Relaxed structures: HfSiC2

In HfSiC2, every Hf atom was replaced by Ti or Zr. Each began in the structure of HfSiC2, and the atoms and the lattice relaxed within its symmetry.

HfSiC2 (P63mc), relaxed in PBE (VASP):
{"group": "P6_3mc", "cell": {"a": 3.309, "c": 11.183}, "sites": [["C", "2a", 0, 0, 0.0161], ["C", "2b", "1/3", "2/3", 0.2376], ["Hf", "2b", "1/3", "2/3", 0.4363], ["Si", "2a", 0, 0, 0.1861]]}

TiSiC2 (P63mc), relaxed in PBE (VASP):
{"group": "P6_3mc", "cell": {"a": 3.193, "c": 10.725}, "sites": [["C", "2a", 0, 0, 0.0099], ["C", "2b", "1/3", "2/3", 0.2418], ["Si", "2a", 0, 0, 0.1882], ["Ti", "2b", "1/3", "2/3", 0.4361]]}

TiSiC2 (P63mc), held on the lattice of HfSiC2, relaxed in PBE (VASP):
{"group": "P6_3mc", "cell": {"a": 3.309, "c": 11.183}, "sites": [["C", "2a", 0, 0, 0.0091], ["C", "2b", "1/3", "2/3", 0.2421], ["Si", "2a", 0, 0, 0.1873], ["Ti", "2b", "1/3", "2/3", 0.4375]]}

TiSiC2 (P63mc), held on the lattice of HfSiC2, relaxed in PBEsol (Quantum ESPRESSO):
{"group": "P6_3mc", "cell": {"a": 3.288, "c": 11.134}, "sites": [["C", "2a", 0, 0, 0.0089], ["C", "2b", "1/3", "2/3", 0.2423], ["Si", "2a", 0, 0, 0.1875], ["Ti", "2b", "1/3", "2/3", 0.4373]]}
